Relaxed structures: TiNiSi2

Films of TiNiSi2 with (100) faces were cut to different thicknesses. Each has the bulk's composition, and bare surfaces. Indices refer to the conventional cell of the ordered crystal (Pmn21). The in-plane lattice was held at the bulk's, and all atoms relaxed.

TiNiSi2 (Pmn21), relaxed in PBE (VASP):
{"group": "Pmn2_1", "cell": {"a": 3.807, "b": 5.524, "c": 4.986}, "sites": [["Ni", "2a", 0, 0.3976, 0.6342], ["Si", "2a", 0, 0.3478, 0.1468], ["Si", "2a", 0, 0.7709, 0.3551], ["Ti", "2a", 0, 0.9105, 0.8639]]}

The (100) surface of TiNiSi2 (Pmn21), 3.8 Å film, relaxed in PBE (VASP):
8
Lattice="5.5241 0 0 0 4.9857 0 0 0 14.9025" pbc="T T F"
Si 3.404 3.006 6.306
Si 1.387 4.407 6.443
Ni 3.322 0.65 6.497
Ti 0.584 1.908 6.81
Ti 4.941 4.401 8.092
Ni 2.202 3.143 8.406
Si 4.137 1.914 8.459
Si 2.12 0.513 8.597

The (100) surface of TiNiSi2 (Pmn21), 5.7 Å film, relaxed in PBE (VASP):
12
Lattice="5.5241 0 0 0 4.9857 0 0 0 16.8051" pbc="T T F"
Si 3.552 3.097 6.352
Si 1.357 4.346 6.356
Ni 3.336 0.643 6.564
Ti 0.503 1.886 6.719
Si 1.931 0.602 8.403
Si 4.155 1.851 8.403
Ni 2.182 3.197 8.403
Ti 5.024 4.319 8.403
Ti 0.503 1.886 10.086
Ni 3.336 0.643 10.241
Si 1.357 4.346 10.449
Si 3.552 3.097 10.453

The (100) surface of TiNiSi2 (Pmn21), 7.6 Å film, relaxed in PBE (VASP):
16
Lattice="5.5241 0 0 0 4.9857 0 0 0 18.7076" pbc="T T F"
Si 3.514 3.083 6.362
Si 1.366 4.356 6.377
Ni 3.308 0.666 6.551
Ti 0.514 1.904 6.692
Ti 5.041 4.283 8.348
Si 1.917 0.685 8.404
Si 4.215 1.787 8.396
Ni 2.192 3.178 8.429
Ni 3.333 0.685 10.278
Si 3.607 3.178 10.304
Si 1.309 4.28 10.311
Ti 0.483 1.791 10.36
Ti 5.01 4.396 12.016
Ni 2.216 3.159 12.157
Si 2.01 0.591 12.345
Si 4.158 1.864 12.33
